Tetragonal SrCd2InGe from first principles

SrCd2InGe was built from SrMg2InGe (I4mm) by replacing Mg by Cd.

Method
Structure relaxed by r2SCAN in the program VASP. Relaxed separately: PBEsol (GPAW), the machine-learned potential PET-OMAD-S and BEEF-vdW (VASP).

Computing times, on virtual CPUs of a shared Intel Xeon server
Method | k-points | One run
r2SCAN (VASP) | 8×8×8 | not given
r2SCAN (GPAW) | 8×8×8 | 3 min on 8 CPUs
PBEsol (GPAW) | 8×8×8 | 2.2 min on 2 CPUs
BEEF-vdW (VASP) | 8×8×8 | not given
r2SCAN+rVV10 (VASP) | 8×8×8 | not given
HSE06 (VASP) | 8×8×8 | not given
PET-OMAD-S | n/a | under 1 s on 1 CPU
One run is the wall time to compute the 5-atom cell from scratch, at fixed geometry with those k-points, plus any analysis of its bands, orbitals and charges, which differs between methods. HSE06 (VASP) takes its exact exchange from every second k-point along each axis.

BEEF-vdW is a GGA with nonlocal correlation for dispersion forces, fitted with surface chemistry in mind. The density of states is a broadened average over interpolated bands, and can be 20% or more from the value at the Fermi level itself.

Structure
The crystal is tetragonal (I4mm). Its primitive cell in extended XYZ format, in Å:
5
Lattice="-4.6057 0 0 0 4.6057 0 2.3029 -2.3029 -6.0304" pbc="T T T"
Cd -2.303 0 -3.142
Cd 0 2.303 -3.142
Ge 0 0 -4.775
Sr -2.303 2.303 -6.006
In -2.303 2.303 -1.406

Properties
Property | r2SCAN | PBEsol | PET-OMAD-S | BEEF-vdW
Formation energy (eV/atom) | −0.390 | −0.346 | −0.341 | −0.284
Volume per atom (Å³) | 25.58 | 24.58 | 24.67 | 27.34
Bulk modulus (GPa) | n/a | n/a | 48 | n/a
Density of states at E_F (states/eV per atom) | 0.22 | 0.23 | n/a | 0.25

It has no band gap in r2SCAN. It has none in HSE06 either.

Stability
At 0 K, PET-OMAD-S finds no imaginary vibration in a supercell of 40 atoms.